Sr3Bi2Se6 (R-3m)

The starting structure is a calculated one, made by putting other elements into a structure from the Materials Project or the Crystallography Open Database and relaxing it with the learned potential PET-OMat.

The geometry is from r2SCAN+D3(BJ) (VASP, 450 eV cutoff) under symmetry constraints. Single-point runs followed with the hybrid HSE06+D3(BJ) (VASP). Values from rev-vdW-DF2 (VASP) follow a separate relaxation.

Computing times, on virtual CPUs of a shared Intel Xeon server
Method | k-points | One run
r2SCAN+D3(BJ) (VASP) | 7×7×7 | 2.4 min on 8 CPUs
rev-vdW-DF2 (VASP) | 7×7×7 | 3.4 min on 8 CPUs
r2SCAN+rVV10 (VASP) | 7×7×7 | 17 min on 4 CPUs
HSE06+D3(BJ) (VASP) | 4×4×4 | 33 min on 16 CPUs
One run is the wall time to compute the 11-atom cell from scratch, at fixed geometry with those k-points, plus any analysis of its bands, orbitals and charges, which differs between methods.

Spin-orbit coupling is left out of the properties listed below, though the crystal holds Bi.

Property | r2SCAN+D3(BJ) | HSE06+D3(BJ) | rev-vdW-DF2
Band gap (eV) | 0.98 | 1.27 | 0.61
Formation energy (eV/atom) | −1.484 | n/a | −1.317
Volume per atom (Å³) | 29.75 | n/a | 29.81
Harmonic-mean electron mass (m_e) | 0.293 | n/a | 0.222
Harmonic-mean hole mass (m_e) | 0.66 | n/a | 0.56

In r2SCAN+D3(BJ) the gap is direct; the valence edge is mainly Se p; the conduction edge is mainly Bi p.

At 0 K, the machine-learned potential MACE-MPA-0+D3(BJ) finds no imaginary vibration in a supercell of 44 atoms.

The crystal is trigonal (R-3m). Its primitive cell in extended XYZ format, in Å:
11
Lattice="-3.7211 -2.1484 0 3.7211 -2.1484 0 1.2404 2.1484 20.4678" pbc="T T T"
Se 0 0 5.507
Se 1.24 -2.148 14.961
Se 0 0 11.593
Se 1.24 -2.148 8.875
Se -1.24 -2.148 1.84
Se 2.481 0 18.628
Sr 0 0 0
Sr 0 0 16.788
Sr 1.24 -2.148 3.68
Bi -1.24 -2.148 7.416
Bi 2.481 0 13.052

Sr has 6 Se at 3.08 to 3.09 Å; Bi has 6 Se at 2.88 to 3.13 Å.